Relaxed structures: Sn2Si5C4Ge3

The amount of P in Sn2Si5C4Ge3 was varied, by putting it in place of one Ge atom (next to 4 Si) in cells of 42 and 28 atoms. In each cell the atoms and the lattice relaxed.

Sn2Si5C4Ge3 (Cm), relaxed in r2SCAN (our DFT code):
{"group": "Cm", "cell": {"a": 11.853, "b": 3.489, "c": 10.829, "beta": 95.81}, "sites": [["C", "2a", 0.0565, 0.5, 0.2783], ["C", "2a", 0.2198, 0.5, 0.8392], ["C", "2a", 0.3527, 0.5, 0.4618], ["C", "2a", 0.4241, 0, 0.7146], ["Ge", "2a", 0.0079, 0, 0.9802], ["Ge", "2a", 0.1464, 0, 0.5866], ["Ge", "2a", 0.2936, 0, 0.1262], ["Si", "2a", 0.0927, 0.5, 0.705], ["Si", "2a", 0.195, 0, 0.9247], ["Si", "2a", 0.3395, 0, 0.5519], ["Si", "2a", 0.377, 0.5, 0.7957], ["Si", "2a", 0.4868, 0, 0.117], ["Sn", "2a", 0.0177, 0, 0.3851], ["Sn", "2a", 0.2401, 0.5, 0.2835]]}

Sn2Si5C4Ge3 (Cm), relaxed in HISS (our DFT code):
{"group": "Cm", "cell": {"a": 11.771, "b": 3.459, "c": 10.758, "beta": 95.86}, "sites": [["C", "2a", 0.057, 0.5, 0.2796], ["C", "2a", 0.2197, 0.5, 0.8392], ["C", "2a", 0.353, 0.5, 0.4602], ["C", "2a", 0.4239, 0, 0.7144], ["Ge", "2a", 0.0078, 0, 0.9804], ["Ge", "2a", 0.1463, 0, 0.5864], ["Ge", "2a", 0.2936, 0, 0.1267], ["Si", "2a", 0.0925, 0.5, 0.7053], ["Si", "2a", 0.1951, 0, 0.9247], ["Si", "2a", 0.3396, 0, 0.5511], ["Si", "2a", 0.3768, 0.5, 0.7953], ["Si", "2a", 0.4872, 0, 0.118], ["Sn", "2a", 0.0177, 0, 0.3849], ["Sn", "2a", 0.2397, 0.5, 0.2839]]}

Sn2Si5C4Ge3 (Cm), relaxed in HSE06 (our DFT code):
{"group": "Cm", "cell": {"a": 11.832, "b": 3.476, "c": 10.816, "beta": 95.83}, "sites": [["C", "2a", 0.0568, 0.5, 0.2792], ["C", "2a", 0.2198, 0.5, 0.8389], ["C", "2a", 0.353, 0.5, 0.4614], ["C", "2a", 0.4239, 0, 0.7146], ["Ge", "2a", 0.0077, 0, 0.9798], ["Ge", "2a", 0.1465, 0, 0.5866], ["Ge", "2a", 0.2936, 0, 0.1264], ["Si", "2a", 0.0922, 0.5, 0.7057], ["Si", "2a", 0.1952, 0, 0.924], ["Si", "2a", 0.3399, 0, 0.5515], ["Si", "2a", 0.3765, 0.5, 0.7949], ["Si", "2a", 0.4874, 0, 0.1177], ["Sn", "2a", 0.0175, 0, 0.3849], ["Sn", "2a", 0.2399, 0.5, 0.2845]]}

P substituting for Ge (next to 4 Si) in Sn2Si5C4Ge3 (Cm), 11.1% P, relaxed in PBEsol (our DFT code):
42
Lattice="5.92 5.1038 0.0165 -5.92 5.1037 -0.0166 -1.0454 -0.0001 10.8257" pbc="T T T"
Ge -0.114 3.409 0.26
P 5.752 5.103 0.265
Ge -0.111 6.799 0.256
Si 3.527 5.102 0.818
Si -2.382 3.415 0.87
Si -2.379 6.794 0.876
C 3.18 3.419 1.75
C 3.178 6.789 1.745
C -2.779 5.103 1.776
Si 1.276 3.42 2.212
Si -4.663 5.103 2.206
Si 1.275 6.788 2.21
C 0.625 1.698 3.046
C 0.626 8.509 3.047
C 0.637 5.104 3.089
Si -1.365 1.707 3.151
Si -1.359 5.104 3.188
Si -1.364 8.5 3.155
Ge -2.166 3.395 4.49
Ge 3.753 5.105 4.482
Ge -2.166 6.812 4.493
Si 1.412 1.696 4.816
Si 1.423 5.104 4.85
Si 1.413 8.512 4.817
C -4.804 5.103 5.749
C 1.166 3.392 5.797
C 1.173 6.816 5.8
Sn -0.845 3.38 6.657
Sn 5.024 5.104 6.672
Sn -0.839 6.826 6.657
Sn -3.543 5.12 7.555
Sn 2.314 3.294 7.704
Sn 2.309 6.898 7.716
C -1.394 5.104 7.811
C -1.446 1.688 7.869
C -1.443 8.518 7.869
Ge 1.545 5.091 9.449
Ge -4.411 3.561 9.533
Si -0.775 5.102 9.549
Ge -4.419 6.658 9.549
Si -0.824 1.667 9.61
Si -0.817 8.542 9.608

P substituting for Ge (next to 4 Si) in Sn2Si5C4Ge3 (Cm), 11.1% P, relaxed in r2SCAN (our DFT code):
42
Lattice="5.9216 5.1851 0.01 -5.9217 5.1853 -0.0099 -1.0576 0.0002 10.7643" pbc="T T T"
Ge -0.125 3.459 0.236
P 5.768 5.185 0.226
Ge -0.125 6.912 0.236
Si -2.392 3.462 0.824
Si 3.537 5.185 0.799
Si -2.392 6.909 0.824
C 3.181 3.472 1.719
C -2.793 5.185 1.726
C 3.181 6.899 1.719
Si 1.263 3.473 2.188
Si -4.677 5.185 2.193
Si 1.262 6.898 2.187
C 0.614 1.717 3.04
C 0.614 8.654 3.04
C 0.62 5.185 3.068
Si -1.39 1.727 3.161
Si -1.394 5.185 3.172
Si -1.39 8.643 3.161
Ge -2.166 3.452 4.454
Ge 3.751 5.185 4.461
Ge -2.166 6.919 4.454
Si 1.425 1.72 4.809
Si 1.421 5.185 4.824
Si 1.425 8.651 4.809
C 1.162 3.447 5.779
C -4.763 5.185 5.77
C 1.162 6.924 5.779
Sn -0.865 3.442 6.628
Sn 5.046 5.185 6.632
Sn -0.865 6.928 6.628
Sn 2.306 3.429 7.688
Sn -3.585 5.184 7.655
Sn 2.306 6.941 7.688
C -1.447 1.712 7.816
C -1.418 5.185 7.775
C -1.447 8.658 7.816
Ge -4.415 3.496 9.435
Ge 1.533 5.185 9.402
Ge -4.415 6.876 9.435
Si -0.802 1.705 9.548
Si -0.771 5.185 9.507
Si -0.802 8.666 9.548

P substituting for Ge (next to 4 Si) in Sn2Si5C4Ge3 (Cm), 11.1% P, relaxed in HISS (our DFT code):
42
Lattice="5.8787 5.176 0.0084 -5.8788 5.176 -0.0091 -1.0518 -0.0006 10.6391" pbc="T T T"
Ge -0.122 3.452 0.228
P 5.734 5.176 0.216
Ge -0.122 6.9 0.228
Si -2.379 3.454 0.799
Si 3.511 5.175 0.775
Si -2.379 6.898 0.8
C 3.159 3.467 1.692
C -2.774 5.175 1.696
C 3.159 6.885 1.691
Si 1.253 3.467 2.167
Si -4.645 5.176 2.17
Si 1.253 6.885 2.167
C 0.607 1.713 3.007
C 0.609 5.176 3.034
C 0.606 8.639 3.007
Si -1.383 1.724 3.123
Si -1.39 5.176 3.131
Si -1.383 8.627 3.123
Ge -2.151 3.445 4.403
Ge 3.724 5.176 4.409
Ge -2.15 6.906 4.403
Si 1.414 1.717 4.767
Si 1.409 5.176 4.779
Si 1.414 8.635 4.767
C 1.151 3.441 5.735
C -4.727 5.176 5.729
C 1.152 6.912 5.735
Sn -0.858 3.436 6.56
Sn 5.013 5.175 6.562
Sn -0.857 6.916 6.56
Sn 2.287 3.429 7.617
Sn -3.563 5.179 7.593
Sn 2.288 6.92 7.617
C -1.444 1.709 7.71
C -1.419 5.176 7.669
C -1.445 8.643 7.71
Ge -4.378 3.48 9.297
Ge 1.524 5.176 9.272
Ge -4.379 6.868 9.3
Si -0.79 1.703 9.428
Si -0.765 5.175 9.388
Si -0.79 8.648 9.428

P substituting for Ge (next to 4 Si) in Sn2Si5C4Ge3 (Cm), 11.1% P, relaxed in HSE06 (our DFT code):
42
Lattice="5.9149 5.1653 0.0126 -5.9146 5.1649 -0.0116 -1.0523 0.0011 10.7401" pbc="T T T"
Ge -0.124 3.447 0.245
P 5.758 5.165 0.235
Ge -0.122 6.884 0.244
Si -2.393 3.45 0.826
Si 3.529 5.165 0.801
Si -2.39 6.882 0.831
C 3.179 3.459 1.72
C -2.789 5.165 1.725
C 3.178 6.873 1.717
Si 1.27 3.46 2.193
Si -4.666 5.165 2.193
Si 1.269 6.87 2.193
C 0.619 1.711 3.033
C 0.619 8.619 3.034
Si -1.378 1.723 3.143
C 0.625 5.165 3.064
Si -1.377 8.607 3.146
Si -1.381 5.166 3.156
Ge -2.162 3.438 4.444
Ge -2.162 6.892 4.446
Ge 3.75 5.166 4.451
Si 1.421 1.712 4.801
Si 1.419 5.165 4.819
Si 1.421 8.617 4.802
C 1.16 3.431 5.773
C -4.762 5.164 5.759
C 1.162 6.898 5.773
Sn -0.858 3.427 6.616
Sn 5.043 5.165 6.622
Sn -0.855 6.903 6.616
Sn -3.572 5.178 7.619
Sn 2.311 3.408 7.661
C -1.417 5.165 7.748
Sn 2.309 6.916 7.664
C -1.449 1.705 7.793
C -1.447 8.624 7.794
Ge -4.406 3.497 9.407
Ge 1.531 5.163 9.377
Ge -4.414 6.847 9.418
Si -0.81 1.697 9.525
Si -0.776 5.165 9.478
Si -0.803 8.636 9.524

P substituting for Ge (next to 4 Si) in Sn2Si5C4Ge3 (Cm), 11.1% P, relaxed in optB88-vdW (CP2K):
42
Lattice="5.982 5.1711 -0.0407 -5.9703 5.1576 -0.007 -1.117 -0.0518 11.0811" pbc="T T T"
Ge -0.141 3.455 0.231
P 5.784 5.152 0.191
Ge -0.119 6.88 0.18
Si 3.548 5.104 0.779
Si -2.428 3.431 0.875
Si -2.408 6.831 0.959
C 3.188 6.834 1.728
C 3.2 3.44 1.81
C -2.807 5.116 1.877
Si 1.253 3.448 2.224
Si 1.248 6.849 2.189
Si -4.734 5.13 2.257
C 0.584 1.697 3.081
C 0.6 5.162 3.12
C 0.6 8.583 3.071
Si -1.434 1.691 3.229
Si -1.409 8.581 3.249
Si -1.413 5.137 3.311
Ge -2.203 3.396 4.594
Ge 3.771 5.158 4.556
Ge -2.188 6.879 4.608
Si 1.381 1.715 4.858
Si 1.405 5.158 4.896
Si 1.411 8.595 4.858
C 1.095 3.452 5.813
C -4.899 5.134 5.805
C 1.207 6.891 5.869
Sn -0.896 3.39 6.818
Sn 5.051 5.15 6.793
Sn -0.793 6.883 6.8
Sn -3.575 5.455 7.621
Sn 2.357 3.155 7.738
C -1.407 5.138 7.98
Sn 2.286 6.947 7.972
C -1.413 8.603 8.029
C -1.467 1.681 8.092
Ge 1.535 4.934 9.59
Ge -4.46 3.769 9.737
Si -0.813 5.095 9.739
Si -0.815 8.597 9.786
Si -0.894 1.627 9.87
Ge -4.545 6.623 9.943

P substituting for Ge (next to 4 Si) in Sn2Si5C4Ge3 (Cm), 16.7% P, relaxed in PBEsol (our DFT code):
28
Lattice="5.9071 1.6747 -0.005 0.0051 6.6806 -0.0285 -1.0719 -3.3857 11.0085" pbc="T T T"
P 5.742 5.028 0.236
Ge 5.794 1.653 0.255
Si 3.519 4.987 0.793
Si 3.532 1.632 0.94
C 3.169 3.356 1.794
C 3.164 6.621 1.792
Si 1.251 -0.023 2.227
Si 1.255 3.343 2.188
C 0.616 1.693 3.054
C 0.606 4.978 3.06
Si 4.55 3.376 3.192
Si 4.549 6.621 3.182
Ge 3.717 1.661 4.552
Ge 3.732 5.007 4.667
Si 1.364 1.696 4.843
Si 1.361 4.998 4.843
C 1.048 0.036 5.743
C 1.15 3.334 5.848
Sn 5.011 1.685 6.753
Sn 5.116 4.973 6.831
Sn 2.385 -0.247 7.526
Sn 2.253 3.486 7.882
C 4.533 0.025 7.996
C 4.44 3.308 8.023
Ge 1.583 1.324 9.559
Si -0.747 1.58 9.731
Si -0.863 -1.678 9.773
Ge 1.45 -1.463 9.864

P substituting for Ge (next to 4 Si) in Sn2Si5C4Ge3 (Cm), 16.7% P, relaxed in r2SCAN (our DFT code):
28
Lattice="5.9234 1.703 0.0028 0.0029 6.801 -0.0132 -1.0665 -3.4216 10.9028" pbc="T T T"
P 5.765 5.115 0.227
Ge 5.779 1.682 0.253
Si 3.525 5.092 0.781
Si 3.522 1.679 0.925
C 3.168 3.431 1.769
C 3.168 6.75 1.776
Si 1.243 -0.021 2.201
Si 1.248 3.413 2.197
C 0.612 1.722 3.046
C 0.599 5.075 3.063
Si 4.531 3.423 3.219
Si 4.529 6.767 3.223
Ge 3.739 1.698 4.499
Ge 3.764 5.096 4.584
Si 1.4 1.715 4.829
Si 1.407 5.091 4.832
C 1.095 0.03 5.753
C 1.156 3.385 5.813
Sn 5.03 1.714 6.692
Sn 5.107 5.081 6.75
Sn 2.379 -0.256 7.577
Sn 2.322 3.61 7.746
C 4.535 0.029 7.925
C 4.493 3.373 7.945
Ge 1.598 1.551 9.43
Si -0.859 -1.692 9.689
Si -0.735 1.647 9.652
Ge 1.438 -1.612 9.751

P substituting for Ge (next to 4 Si) in Sn2Si5C4Ge3 (Cm), 16.7% P, relaxed in HISS (our DFT code):
28
Lattice="5.8836 1.6918 -0.0061 0.0041 6.7521 -0.0185 -1.0739 -3.4061 10.8265" pbc="T T T"
Ge 5.73 1.67 0.244
P 5.733 5.08 0.211
Si 3.502 5.052 0.762
Si 3.487 1.658 0.919
C 3.141 3.402 1.748
C 3.144 6.693 1.759
Si 1.229 -0.028 2.19
Si 1.234 3.383 2.18
C 0.598 1.704 3.021
C 0.589 5.034 3.038
Si 4.493 3.394 3.187
Si 4.494 6.713 3.192
Ge 3.707 1.683 4.464
Ge 3.737 5.055 4.55
Si 1.38 1.698 4.798
Si 1.393 5.051 4.802
C 1.078 0.029 5.726
C 1.137 3.353 5.778
Sn 4.995 1.699 6.638
Sn 5.075 5.043 6.696
Sn 2.359 -0.267 7.518
Sn 2.321 3.622 7.649
C 4.492 0.028 7.847
C 4.458 3.347 7.865
Ge 1.581 1.56 9.34
Si -0.871 -1.693 9.613
Si -0.738 1.631 9.574
Ge 1.411 -1.636 9.68

P substituting for Ge (next to 4 Si) in Sn2Si5C4Ge3 (Cm), 16.7% P, relaxed in HSE06 (our DFT code):
28
Lattice="5.9102 1.6971 -0.0051 0.0032 6.7766 -0.0254 -1.0732 -3.4293 10.902" pbc="T T T"
P 5.754 5.097 0.217
Ge 5.759 1.675 0.252
Si 3.516 5.061 0.771
Si 3.503 1.656 0.936
C 3.158 3.41 1.765
C 3.159 6.708 1.771
Si 1.239 -0.032 2.206
Si 1.244 3.392 2.191
C 0.606 1.709 3.035
C 0.594 5.048 3.05
Si 4.522 3.405 3.202
Si 4.522 6.729 3.204
Ge 3.724 1.685 4.489
Ge 3.754 5.07 4.583
Si 1.383 1.704 4.818
Si 1.395 5.067 4.821
C 1.08 0.031 5.743
C 1.147 3.366 5.805
Sn 5.018 1.701 6.681
Sn 5.103 5.054 6.745
Sn 2.376 -0.268 7.544
Sn 2.32 3.612 7.71
C 4.522 0.025 7.908
C 4.474 3.353 7.925
Ge 1.591 1.527 9.409
Si -0.743 1.622 9.641
Si -0.871 -1.707 9.683
Ge 1.432 -1.628 9.751

P substituting for Ge (next to 4 Si) in Sn2Si5C4Ge3 (Cm), 16.7% P, relaxed in optB88-vdW (CP2K):
28
Lattice="5.9659 1.7184 -0.0103 0.0044 6.8578 -0.0281 -1.0923 -3.4743 11.1061" pbc="T T T"
Ge 5.817 1.696 0.24
P 5.799 5.155 0.202
Si 3.551 5.12 0.806
Si 3.542 1.673 0.964
C 3.191 3.448 1.813
C 3.197 6.79 1.817
Si 1.25 -0.03 2.238
Si 1.252 3.433 2.226
C 0.608 1.733 3.084
C 0.593 5.108 3.092
Si 4.559 3.443 3.268
Si 4.559 6.811 3.267
Ge 3.763 1.705 4.568
Ge 3.788 5.129 4.651
Si 1.392 1.728 4.879
Si 1.397 5.132 4.873
C 1.078 0.033 5.789
C 1.149 3.413 5.859
Sn 5.058 1.719 6.804
Sn 5.148 5.114 6.858
Sn 2.384 -0.258 7.674
Sn 2.314 3.621 7.896
C 4.588 0.022 8.07
C 4.525 3.393 8.08
Ge 1.59 1.5 9.626
Si -0.772 1.635 9.822
Si -0.879 -1.732 9.866
Ge 1.452 -1.605 9.961
